Relaxed structures: Cu3AsS4

Biaxial strain was applied to Cu3AsS4 in the (001) plane. Positive strain is tensile. The atoms and the rest of the lattice relaxed, so that the only stress is the imposed one.

Cu3AsS4 (Pmn21), relaxed in LDA (GPAW):
{"group": "Pmn2_1", "cell": {"a": 7.269, "b": 6.301, "c": 6.033}, "sites": [["As", "2a", 0, 0.1694, 0.0014], ["Cu", "2a", 0, 0.8394, 0.5031], ["Cu", "4b", 0.2493, 0.6717, 0.0076], ["S", "2a", 0, 0.1723, 0.3745], ["S", "2a", 0, 0.8359, 0.8733], ["S", "4b", 0.247, 0.6605, 0.3762]]}

Cu3AsS4 (Pmn21), relaxed in PBEsol+D3(BJ) (SIESTA):
{"group": "Pmn2_1", "cell": {"a": 7.286, "b": 6.312, "c": 6.058}, "sites": [["As", "2a", 0, 0.1691, 0.0009], ["Cu", "2a", 0, 0.8404, 0.5015], ["Cu", "4b", 0.2487, 0.6735, 0.0092], ["S", "2a", 0, 0.173, 0.3761], ["S", "2a", 0, 0.8333, 0.8706], ["S", "4b", 0.245, 0.6586, 0.3762]]}

Cu3AsS4 (Pmn21), -1.6% biaxial strain in the (001) plane, relaxed in r2SCAN (VASP):
{"group": "Pmn2_1", "cell": {"a": 7.253, "b": 6.301, "c": 6.18}, "sites": [["As", "2a", 0, 0.1698, 0.0015], ["Cu", "2a", 0, 0.8421, 0.5063], ["Cu", "4b", 0.2497, 0.6723, 0.0118], ["S", "2a", 0, 0.1737, 0.3633], ["S", "2a", 0, 0.8415, 0.8727], ["S", "4b", 0.2495, 0.3376, 0.8762]]}

Cu3AsS4 (Pmn21), -1.6% biaxial strain in the (001) plane, relaxed in PBE (VASP):
{"group": "Pmn2_1", "cell": {"a": 7.348, "b": 6.377, "c": 6.244}, "sites": [["As", "2a", 0, 0.1696, 0.0019], ["Cu", "2a", 0, 0.8402, 0.506], ["Cu", "4b", 0.25, 0.328, 0.5105], ["S", "2a", 0, 0.1724, 0.3673], ["S", "2a", 0, 0.8391, 0.8727], ["S", "4b", 0.2491, 0.6616, 0.3755]]}

Cu3AsS4 (Pmn21), -1.6% biaxial strain in the (001) plane, relaxed in PBEsol+D3(BJ) (SIESTA):
{"group": "Pmn2_1", "cell": {"a": 7.169, "b": 6.211, "c": 6.128}, "sites": [["As", "2a", 0, 0.1681, 0.001], ["Cu", "2a", 0, 0.8426, 0.505], ["Cu", "4b", 0.2489, 0.6737, 0.0136], ["S", "2a", 0, 0.1744, 0.3707], ["S", "2a", 0, 0.8316, 0.8675], ["S", "4b", 0.2446, 0.6587, 0.3742]]}

Cu3AsS4 (Pmn21), -0.8% biaxial strain in the (001) plane, relaxed in r2SCAN (VASP):
{"group": "Pmn2_1", "cell": {"a": 7.312, "b": 6.353, "c": 6.151}, "sites": [["As", "2a", 0, 0.17, 0.0015], ["Cu", "2a", 0, 0.8415, 0.5051], ["Cu", "4b", 0.2495, 0.6718, 0.0096], ["S", "2a", 0, 0.1735, 0.3654], ["S", "2a", 0, 0.8422, 0.8742], ["S", "4b", 0.2491, 0.3373, 0.8772]]}

Cu3AsS4 (Pmn21), -0.8% biaxial strain in the (001) plane, relaxed in PBE (VASP):
{"group": "Pmn2_1", "cell": {"a": 7.407, "b": 6.428, "c": 6.215}, "sites": [["As", "2a", 0, 0.1697, 0.0017], ["Cu", "2a", 0, 0.8398, 0.5044], ["Cu", "4b", 0.2498, 0.6717, 0.0087], ["S", "2a", 0, 0.1724, 0.3692], ["S", "2a", 0, 0.8398, 0.874], ["S", "4b", 0.2495, 0.6618, 0.3766]]}

Cu3AsS4 (Pmn21), -0.8% biaxial strain in the (001) plane, relaxed in PBEsol+D3(BJ) (SIESTA):
{"group": "Pmn2_1", "cell": {"a": 7.227, "b": 6.261, "c": 6.093}, "sites": [["As", "2a", 0, 0.1685, 0.001], ["Cu", "2a", 0, 0.8409, 0.5035], ["Cu", "4b", 0.249, 0.6734, 0.0113], ["S", "2a", 0, 0.1733, 0.3735], ["S", "2a", 0, 0.8324, 0.8693], ["S", "4b", 0.2448, 0.6587, 0.375]]}

Cu3AsS4 (Pmn21), +0.8% biaxial strain in the (001) plane, relaxed in r2SCAN (VASP):
{"group": "Pmn2_1", "cell": {"a": 7.43, "b": 6.455, "c": 6.099}, "sites": [["As", "2a", 0, 0.1703, 0.001], ["Cu", "2a", 0, 0.8396, 0.5013], ["Cu", "4b", 0.2494, 0.6722, 0.0069], ["S", "2a", 0, 0.1729, 0.3688], ["S", "2a", 0, 0.8439, 0.8763], ["S", "4b", 0.248, 0.3375, 0.8794]]}

Cu3AsS4 (Pmn21), +0.8% biaxial strain in the (001) plane, relaxed in PBE (VASP):
{"group": "Pmn2_1", "cell": {"a": 7.527, "b": 6.532, "c": 6.161}, "sites": [["As", "2a", 0, 0.1699, 0.0011], ["Cu", "2a", 0, 0.8393, 0.5018], ["Cu", "4b", 0.2496, 0.6711, 0.0054], ["S", "2a", 0, 0.1724, 0.3723], ["S", "2a", 0, 0.8408, 0.8765], ["S", "4b", 0.2498, 0.3378, 0.8787]]}

Cu3AsS4 (Pmn21), +0.8% biaxial strain in the (001) plane, relaxed in PBEsol+D3(BJ) (SIESTA):
{"group": "Pmn2_1", "cell": {"a": 7.343, "b": 6.362, "c": 6.024}, "sites": [["As", "2a", 0, 0.1693, 0.0002], ["Cu", "2a", 0, 0.8397, 0.5], ["Cu", "4b", 0.2488, 0.6736, 0.0074], ["S", "2a", 0, 0.1724, 0.3782], ["S", "2a", 0, 0.8334, 0.8721], ["S", "4b", 0.245, 0.6584, 0.3774]]}

Cu3AsS4 (Pmn21), +1.6% biaxial strain in the (001) plane, relaxed in r2SCAN (VASP):
{"group": "Pmn2_1", "cell": {"a": 7.489, "b": 6.506, "c": 6.074}, "sites": [["As", "2a", 0, 0.1702, 0.0004], ["Cu", "2a", 0, 0.8407, 0.5002], ["Cu", "4b", 0.2493, 0.6714, 0.0056], ["S", "2a", 0, 0.1736, 0.37], ["S", "2a", 0, 0.8442, 0.8774], ["S", "4b", 0.2477, 0.3369, 0.8804]]}

Cu3AsS4 (Pmn21), +1.6% biaxial strain in the (001) plane, relaxed in PBE (VASP):
{"group": "Pmn2_1", "cell": {"a": 7.587, "b": 6.584, "c": 6.135}, "sites": [["As", "2a", 0, 0.1699, 0.0007], ["Cu", "2a", 0, 0.8395, 0.5007], ["Cu", "4b", 0.2496, 0.6708, 0.004], ["S", "2a", 0, 0.1726, 0.3736], ["S", "2a", 0, 0.8411, 0.8777], ["S", "4b", 0.2496, 0.3376, 0.8796]]}

Cu3AsS4 (Pmn21), +1.6% biaxial strain in the (001) plane, relaxed in LDA (GPAW):
{"group": "Pmn2_1", "cell": {"a": 7.385, "b": 6.402, "c": 5.976}, "sites": [["As", "2a", 0, 0.1695, 0.0002], ["Cu", "2a", 0, 0.8392, 0.5], ["Cu", "4b", 0.2493, 0.6717, 0.0045], ["S", "2a", 0, 0.1723, 0.378], ["S", "2a", 0, 0.836, 0.8758], ["S", "4b", 0.2469, 0.6605, 0.3785]]}

Cu3AsS4 (Pmn21), +1.6% biaxial strain in the (001) plane, relaxed in PBEsol+D3(BJ) (SIESTA):
{"group": "Pmn2_1", "cell": {"a": 7.402, "b": 6.413, "c": 5.994}, "sites": [["As", "2a", 0, 0.1696, 0.9996], ["Cu", "2a", 0, 0.8394, 0.4983], ["Cu", "4b", 0.2486, 0.6736, 0.0057], ["S", "2a", 0, 0.1725, 0.3798], ["S", "2a", 0, 0.8337, 0.8735], ["S", "4b", 0.2452, 0.6585, 0.3786]]}

Cu3AsS4 (Pmn21), +1.6% biaxial strain in the (001) plane, other dimensions held, relaxed in r2SCAN (VASP):
{"group": "Pmn2_1", "cell": {"a": 7.489, "b": 6.506, "c": 6.123}, "sites": [["As", "2a", 0, 0.17, 0.0008], ["Cu", "2a", 0, 0.8407, 0.5012], ["Cu", "4b", 0.2496, 0.6712, 0.0064], ["S", "2a", 0, 0.1735, 0.3688], ["S", "2a", 0, 0.8442, 0.877], ["S", "4b", 0.2476, 0.3367, 0.8797]]}

Cu3AsS4 (Pmn21), +1.6% biaxial strain in the (001) plane, other dimensions held, relaxed in PBE (VASP):
{"group": "Pmn2_1", "cell": {"a": 7.587, "b": 6.584, "c": 6.188}, "sites": [["As", "2a", 0, 0.1698, 0.0011], ["Cu", "2a", 0, 0.8393, 0.5018], ["Cu", "4b", 0.2499, 0.6706, 0.0047], ["S", "2a", 0, 0.1724, 0.3725], ["S", "2a", 0, 0.8411, 0.8773], ["S", "4b", 0.2495, 0.3374, 0.8789]]}

Cu3AsS4 (Pmn21), +1.6% biaxial strain in the (001) plane, other dimensions held, relaxed in PBEsol+D3(BJ) (SIESTA):
{"group": "Pmn2_1", "cell": {"a": 7.402, "b": 6.413, "c": 6.06}, "sites": [["As", "2a", 0, 0.1693, 0.0003], ["Cu", "2a", 0, 0.8389, 0.5004], ["Cu", "4b", 0.2492, 0.6729, 0.0065], ["S", "2a", 0, 0.172, 0.3785], ["S", "2a", 0, 0.8333, 0.8733], ["S", "4b", 0.2453, 0.659, 0.3772]]}
